Relaxed structures: MnF2

In MnF2, one Mn atom in 8 was replaced by Cr, Fe or Cu. All runs used one cell of 24 atoms, in which the atoms and the lattice relaxed.

Cr substituting for Mn in MnF2 (P42/mnm), 1 in 8, spin-polarized, relaxed in PBEsol (VASP):
{"group": "C2/m", "cell": {"a": 14.712, "b": 6.789, "c": 6.857, "beta": 116.19}, "sites": [["Cr", "2b", 0, 0.5, 0], ["F", "4g", 0, 0.2054, 0], ["F", "4h", 0, 0.3038, 0.5], ["F", "4i", 0.1191, 0.5, 0.9364], ["F", "4i", 0.122, 0, 0.8172], ["F", "4i", 0.1255, 0, 0.4244], ["F", "4i", 0.1368, 0.5, 0.3483], ["F", "8j", 0.2498, 0.1965, 0.2328], ["Mn", "2c", 0, 0, 0.5], ["Mn", "4i", 0.1249, 0.5, 0.633], ["Mn", "4i", 0.1254, 0, 0.1227], ["Mn", "4i", 0.2487, 0, 0.7453]]}

Fe substituting for Mn in MnF2 (P42/mnm), 1 in 8, spin-polarized, relaxed in PBEsol (VASP):
{"group": "Immm", "cell": {"a": 6.826, "b": 6.84, "c": 13.082}, "sites": [["F", "4e", 0.1977, 0, 0], ["F", "4f", 0.2042, 0, 0.5], ["F", "8l", 0, 0.3021, 0.3749], ["F", "8l", 0, 0.3037, 0.1239], ["F", "8m", 0.1964, 0, 0.2502], ["Fe", "2d", 0, 0.5, 0], ["Mn", "2b", 0, 0.5, 0.5], ["Mn", "4i", 0, 0, 0.1244], ["Mn", "4i", 0, 0, 0.3751], ["Mn", "4j", 0, 0.5, 0.2483]]}

Cu substituting for Mn in MnF2 (P42/mnm), 1 in 8, spin-polarized, relaxed in PBEsol (VASP):
{"group": "Immm", "cell": {"a": 6.807, "b": 6.816, "c": 13.012}, "sites": [["Cu", "2d", 0, 0.5, 0], ["F", "4g", 0, 0.2019, 0], ["F", "4h", 0, 0.1962, 0.5], ["F", "8l", 0, 0.1954, 0.2488], ["F", "8m", 0.1973, 0.5, 0.3741], ["F", "8m", 0.2039, 0.5, 0.125], ["Mn", "2b", 0, 0.5, 0.5], ["Mn", "4i", 0, 0, 0.1226], ["Mn", "4i", 0, 0, 0.3744], ["Mn", "4j", 0, 0.5, 0.2462]]}
